Relaxed structures: Li2Sr

In Li2Sr, one Sr atom in 16 was replaced by Na or La. All runs used one cell of 48 atoms, in which the atoms and the lattice relaxed.

Na substituting for Sr in Li2Sr (Fd-3m), 1 in 16, relaxed in PBEsol (VASP):
{"group": "F-43m", "cell": {"a": 18.126}, "sites": [["Li", "16e", 0.1871, 0.1871, 0.8129], ["Li", "16e", 0.188, 0.188, 0.312], ["Li", "48h", 0.0624, 0.0624, 0.3119], ["Li", "48h", 0.0632, 0.0632, 0.8124], ["Na", "4a", 0, 0, 0], ["Sr", "4b", 0, 0, 0.5], ["Sr", "16e", 0.1203, 0.1203, 0.1203], ["Sr", "16e", 0.1256, 0.1256, 0.6256], ["Sr", "24g", 0.002, 0.25, 0.25]]}

La substituting for Sr in Li2Sr (Fd-3m), 1 in 16, relaxed in PBEsol (VASP):
{"group": "F-43m", "cell": {"a": 18.091}, "sites": [["La", "4a", 0, 0, 0], ["Li", "16e", 0.1873, 0.1873, 0.8127], ["Li", "16e", 0.1875, 0.1875, 0.3125], ["Li", "48h", 0.0612, 0.0612, 0.8157], ["Li", "48h", 0.0624, 0.0624, 0.3123], ["Sr", "4b", 0, 0, 0.5], ["Sr", "16e", 0.1219, 0.1219, 0.1219], ["Sr", "16e", 0.1253, 0.1253, 0.6253], ["Sr", "24g", 0.0012, 0.25, 0.25]]}
